Relaxed structures: MnCo2Ge

Biaxial strain was applied to MnCo2Ge in the (001) plane. Positive strain is tensile. The atoms and the rest of the lattice relaxed, so that the only stress is the imposed one.

MnCo2Ge (Fm-3m), -1.5% biaxial strain in the (001) plane, spin-polarized, relaxed in r2SCAN:
{"group": "I4/mmm", "cell": {"a": 3.96, "c": 5.782}, "sites": [["Co", "4d", 0, 0.5, 0.25], ["Ge", "2b", 0, 0, 0.5], ["Mn", "2a", 0, 0, 0]]}

MnCo2Ge (Fm-3m), -1.5% biaxial strain in the (001) plane, spin-polarized, relaxed in r2SCAN+rVV10:
{"group": "I4/mmm", "cell": {"a": 3.948, "c": 5.765}, "sites": [["Co", "4d", 0, 0.5, 0.25], ["Ge", "2b", 0, 0, 0.5], ["Mn", "2a", 0, 0, 0]]}

MnCo2Ge (Fm-3m), -3% biaxial strain in the (001) plane, spin-polarized, relaxed in r2SCAN:
{"group": "I4/mmm", "cell": {"a": 3.899, "c": 5.893}, "sites": [["Co", "4d", 0, 0.5, 0.25], ["Ge", "2b", 0, 0, 0.5], ["Mn", "2a", 0, 0, 0]]}

MnCo2Ge (Fm-3m), -3% biaxial strain in the (001) plane, spin-polarized, relaxed in r2SCAN+rVV10:
{"group": "I4/mmm", "cell": {"a": 3.888, "c": 5.875}, "sites": [["Co", "4d", 0, 0.5, 0.25], ["Ge", "2b", 0, 0, 0.5], ["Mn", "2a", 0, 0, 0]]}

MnCo2Ge (Fm-3m), -4.5% biaxial strain in the (001) plane, spin-polarized, relaxed in r2SCAN:
{"group": "I4/mmm", "cell": {"a": 3.839, "c": 6.013}, "sites": [["Co", "4d", 0, 0.5, 0.25], ["Ge", "2b", 0, 0, 0.5], ["Mn", "2a", 0, 0, 0]]}

MnCo2Ge (Fm-3m), -4.5% biaxial strain in the (001) plane, spin-polarized, relaxed in PBEsol:
{"group": "I4/mmm", "cell": {"a": 3.818, "c": 6.048}, "sites": [["Co", "4d", 0, 0.5, 0.25], ["Ge", "2b", 0, 0, 0.5], ["Mn", "2a", 0, 0, 0]]}

MnCo2Ge (Fm-3m), -4.5% biaxial strain in the (001) plane, spin-polarized, relaxed in r2SCAN+rVV10:
{"group": "I4/mmm", "cell": {"a": 3.827, "c": 5.996}, "sites": [["Co", "4d", 0, 0.5, 0.25], ["Ge", "2b", 0, 0, 0.5], ["Mn", "2a", 0, 0, 0]]}

MnCo2Ge (Fm-3m), -4.5% biaxial strain in the (001) plane, spin-polarized, relaxed in HSE06:
{"group": "I4/mmm", "cell": {"a": 3.871, "c": 6.002}, "sites": [["Co", "4d", 0, 0.5, 0.25], ["Ge", "2b", 0, 0, 0.5], ["Mn", "2a", 0, 0, 0]]}

MnCo2Ge (Fm-3m), -4.5% biaxial strain in the (001) plane, other dimensions held, spin-polarized, relaxed in r2SCAN:
{"group": "I4/mmm", "cell": {"a": 3.839, "c": 5.685}, "sites": [["Co", "4d", 0, 0.5, 0.25], ["Ge", "2b", 0, 0, 0.5], ["Mn", "2a", 0, 0, 0]]}

MnCo2Ge (Fm-3m), -4.5% biaxial strain in the (001) plane, other dimensions held, spin-polarized, relaxed in PBEsol:
{"group": "I4/mmm", "cell": {"a": 3.818, "c": 5.653}, "sites": [["Co", "4d", 0, 0.5, 0.25], ["Ge", "2b", 0, 0, 0.5], ["Mn", "2a", 0, 0, 0]]}

MnCo2Ge (Fm-3m), -4.5% biaxial strain in the (001) plane, other dimensions held, spin-polarized, relaxed in r2SCAN+rVV10:
{"group": "I4/mmm", "cell": {"a": 3.827, "c": 5.668}, "sites": [["Co", "4d", 0, 0.5, 0.25], ["Ge", "2b", 0, 0, 0.5], ["Mn", "2a", 0, 0, 0]]}

MnCo2Ge (Fm-3m), -4.5% biaxial strain in the (001) plane, other dimensions held, spin-polarized, relaxed in HSE06:
{"group": "I4/mmm", "cell": {"a": 3.871, "c": 5.732}, "sites": [["Co", "4d", 0, 0.5, 0.25], ["Ge", "2b", 0, 0, 0.5], ["Mn", "2a", 0, 0, 0]]}
